Relaxed structures: Pt3S2Se4

In Pt3S2Se4, a fraction x of the S atoms was replaced by Te. Every composition used one cell of 9 atoms with 2 of these sites, and the atoms and the lattice relaxed.

Pt3S2Se4 (Cm), relaxed in r2SCAN+D3(BJ) (our DFT code):
{"group": "Cm", "cell": {"a": 12.21, "b": 3.666, "c": 8.224, "beta": 98.12}, "sites": [["Pt", "2a", 0.1656, 0.5, 0.339], ["Pt", "2a", 0.3328, 0, 0.6679], ["Pt", "2a", 0.4963, 0.5, 0.9982], ["S", "2a", 0.146, 0, 0.5251], ["S", "2a", 0.3105, 0.5, 0.853], ["Se", "2a", 0.0283, 0.5, 0.8042], ["Se", "2a", 0.1901, 0, 0.1417], ["Se", "2a", 0.362, 0.5, 0.4744], ["Se", "2a", 0.4684, 0, 0.1964]]}

Pt3S2Se4 (Cm), relaxed in rVV10 (our DFT code):
{"group": "Cm", "cell": {"a": 12.151, "b": 3.756, "c": 8.293, "beta": 95.97}, "sites": [["Pt", "2a", 0.1655, 0.5, 0.3393], ["Pt", "2a", 0.3326, 0, 0.6685], ["Pt", "2a", 0.4963, 0.5, 0.9976], ["S", "2a", 0.1434, 0, 0.5277], ["S", "2a", 0.308, 0.5, 0.8559], ["Se", "2a", 0.0312, 0.5, 0.8008], ["Se", "2a", 0.1928, 0, 0.1391], ["Se", "2a", 0.3646, 0.5, 0.4723], ["Se", "2a", 0.4656, 0, 0.1987]]}

Pt3S2Se4 (Cm), relaxed in BEEF-vdW (VASP) (doubtful: it relaxed to a cell whose proportions differ from the given one's by over 8%):
{"group": "Cm", "cell": {"a": 13.448, "b": 3.704, "c": 8.742, "beta": 104.28}, "sites": [["Pt", "2a", 0.1654, 0.5, 0.3395], ["Pt", "2a", 0.3336, 0, 0.6666], ["Pt", "2a", 0.4959, 0.5, 0.9986], ["S", "2a", 0.1545, 0, 0.5179], ["S", "2a", 0.3187, 0.5, 0.843], ["Se", "2a", 0.0206, 0.5, 0.8137], ["Se", "2a", 0.1816, 0, 0.1509], ["Se", "2a", 0.3541, 0.5, 0.4807], ["Se", "2a", 0.4756, 0, 0.189]]}

Pt3TeSSe4 (Cm), relaxed in r2SCAN+D3(BJ) (our DFT code):
{"group": "Cm", "cell": {"a": 12.388, "b": 3.749, "c": 8.378, "beta": 97.72}, "sites": [["Pt", "2a", 0.1707, 0.5, 0.3355], ["Pt", "2a", 0.3295, 0, 0.6585], ["Pt", "2a", 0.4995, 0.5, 0.0056], ["S", "2a", 0.1493, 0, 0.5136], ["Se", "2a", 0.0196, 0.5, 0.8089], ["Se", "2a", 0.1948, 0, 0.1453], ["Se", "2a", 0.3653, 0.5, 0.4683], ["Se", "2a", 0.4771, 0, 0.1993], ["Te", "2a", 0.2942, 0.5, 0.8651]]}

Pt3TeSSe4 (Cm), relaxed in rVV10 (our DFT code):
{"group": "Cm", "cell": {"a": 12.39, "b": 3.842, "c": 8.465, "beta": 95.88}, "sites": [["Pt", "2a", 0.1703, 0.5, 0.337], ["Pt", "2a", 0.33, 0, 0.6573], ["Pt", "2a", 0.4993, 0.5, 0.0053], ["S", "2a", 0.1473, 0, 0.5172], ["Se", "2a", 0.0224, 0.5, 0.806], ["Se", "2a", 0.1963, 0, 0.1444], ["Se", "2a", 0.3677, 0.5, 0.4648], ["Se", "2a", 0.4742, 0, 0.2016], ["Te", "2a", 0.2925, 0.5, 0.8664]]}

Pt3TeSSe4 (Cm), relaxed in BEEF-vdW (VASP) (doubtful: it relaxed to a cell whose proportions differ from the given one's by over 8%):
{"group": "Cm", "cell": {"a": 13.572, "b": 3.783, "c": 8.884, "beta": 103.65}, "sites": [["Pt", "2a", 0.1715, 0.5, 0.3337], ["Pt", "2a", 0.3298, 0, 0.6589], ["Pt", "2a", 0.4982, 0.5, 0.007], ["S", "2a", 0.1577, 0, 0.5038], ["Se", "2a", 0.0121, 0.5, 0.8192], ["Se", "2a", 0.1868, 0, 0.1497], ["Se", "2a", 0.3584, 0.5, 0.4768], ["Se", "2a", 0.4846, 0, 0.194], ["Te", "2a", 0.3008, 0.5, 0.8567]]}

Pt3Te2Se4 (Cm), relaxed in BEEF-vdW (VASP):
{"group": "Cm", "cell": {"a": 12.819, "b": 3.906, "c": 8.669, "beta": 97.02}, "sites": [["Pt", "2a", 0.0047, 0, 0.0018], ["Pt", "2a", 0.1674, 0.5, 0.327], ["Pt", "2a", 0.3327, 0, 0.6661], ["Se", "2a", 0.0238, 0.5, 0.8115], ["Se", "2a", 0.1969, 0, 0.1393], ["Se", "2a", 0.3555, 0.5, 0.4727], ["Se", "2a", 0.4809, 0, 0.1873], ["Te", "2a", 0.1337, 0, 0.526], ["Te", "2a", 0.3044, 0.5, 0.8683]]}

Pt3Te2Se4 (Cm), relaxed in optB88-vdW (CP2K):
{"group": "Cm", "cell": {"a": 12.598, "b": 3.911, "c": 8.594, "beta": 95.69}, "sites": [["Pt", "2a", 0.0052, 0, 0.0026], ["Pt", "2a", 0.1676, 0.5, 0.3262], ["Pt", "2a", 0.3339, 0, 0.6641], ["Se", "2a", 0.0265, 0.5, 0.8096], ["Se", "2a", 0.1991, 0, 0.1376], ["Se", "2a", 0.3584, 0.5, 0.469], ["Se", "2a", 0.4782, 0, 0.1903], ["Te", "2a", 0.13, 0, 0.5299], ["Te", "2a", 0.3011, 0.5, 0.8706]]}
